Relaxed structures: Pb2GeSi5

The amount of Al in Pb2GeSi5 was varied, by putting it in place of one Pb atom in cells of 32 and 16 atoms. In each cell the atoms and the lattice relaxed.

Al substituting for Pb in Pb2GeSi5 (Cmm2), 25% Al, relaxed in r2SCAN (VASP):
16
Lattice="0 7.9389 0.0013 -8.1066 0 0 4.0533 3.9703 5.9347" pbc="T T T"
Pb -4.053 1.968 1.436
Pb 0 2.003 1.517
Al -4.053 5.987 1.547
Pb 0 5.925 1.598
Si -5.953 5.953 3.101
Si -2.153 5.953 3.101
Si -2.06 9.92 3.145
Si 2.06 9.92 3.145
Si -1.991 3.975 4.435
Si 1.991 3.975 4.435
Si -2.029 7.929 4.443
Si 2.029 7.929 4.443
Ge -4.053 3.928 5.721
Si -4.053 7.972 5.719
Ge 0 8.118 5.796
Si 0 11.76 5.777

Al substituting for Pb in Pb2GeSi5 (Cmm2), 25% Al, relaxed in PBE (ABINIT):
16
Lattice="0 7.9804 0.0018 -8.1823 0 0 4.0911 3.9915 6.0067" pbc="T T T"
Pb -4.091 1.979 1.443
Pb 0 2.014 1.538
Al -4.091 6.027 1.583
Pb 0 5.952 1.632
Si -6.003 5.983 3.148
Si -2.18 5.983 3.148
Si -2.086 9.971 3.187
Si 2.086 9.971 3.187
Si -2.004 3.991 4.486
Si 2.004 3.991 4.486
Si -2.053 7.974 4.495
Si 2.053 7.974 4.495
Ge -4.091 3.94 5.778
Si -4.091 8.02 5.777
Si 0 11.803 5.84
Ge 0 8.185 5.858
